Sr2ZrRuO6 (Pmm2)

Sr2ZrRuO6 was modelled from Sr2HfTiO6 (Pmm2; itself made from BaTiO3 by substitution) by replacing Hf by Zr, then replacing Ti by Ru.

PBE: plane-wave DFT (VASP), gave the structure
MACE-MPA-0: machine-learned potential, relaxed for itself

Computing times, on virtual CPUs of a shared server
Method | k-points | One run
PBE (VASP) | 8×4×8 | 3.1 min on 4 CPUs
MACE-MPA-0 | n/a | under 1 s on 1 CPU
One run is the wall time to compute the 10-atom cell from scratch, at fixed geometry with those k-points, plus any analysis of its bands, orbitals and charges, which differs between methods.

A machine-learned potential finds that this structure, once disturbed, distorts and gains at least 38 meV per atom. The relaxed crystal lies within 0.1 Å of the higher symmetry P4/mmm. In a test of crystals so near a higher symmetry, about one in twenty had stopped over 1 meV per atom short of its minimum. The density of states is a broadened average over interpolated bands, and can be 20% or more from the value at the Fermi level itself. PBE often misses the gap of magnetic compounds like this one. Bulk Sr2ZrRuO6 was computed with parallel spins. At its relaxed geometry under PBE, one antiparallel start ends about 60 meV per magnetic atom higher, and no other order was tried. A review of the runs doubts the spin moment per atom, density of states and formation energy from PBEsol (SIESTA), as the run may have ended in a false, metastable or unconverged electronic or spin state.

Orthorhombic, Pmm2 (No. 25), with a = 4.083 Å, b = 8.135 Å, c = 4.083 Å
O 1c (1/2, 0, 0.928), 2g (0, 0.243, 0.928), 1a (0, 0, 0.428), 1d (1/2, 1/2, 0.932), 1b (0, 1/2, 0.429)
Ru 1a (0, 0, 0.928)
Sr 2h (1/2, 0.239, 0.426)
Zr 1b (0, 1/2, 0.928)

At 0 K, MACE-MPA-0 finds it unstable, with imaginary vibration at the zone centre (down to 79i cm⁻¹).

Property | Method and value
Formation energy (eV/atom) | PBE gives −2.518, MACE-MPA-0 gives −2.615
Spin moment per atom (μB) | PBE gives 0.21
Volume per atom (Å³) | PBE gives 13.56, MACE-MPA-0 gives 13.78
Density of states at E_F (states/eV per atom) | PBE gives 0.25

It has no band gap in PBE, and the states at the Fermi level are mainly Ru d and O p. Local-orbital PBEsol in the program SIESTA disagrees on the density of states at E_F, giving 0.52 states/eV per atom.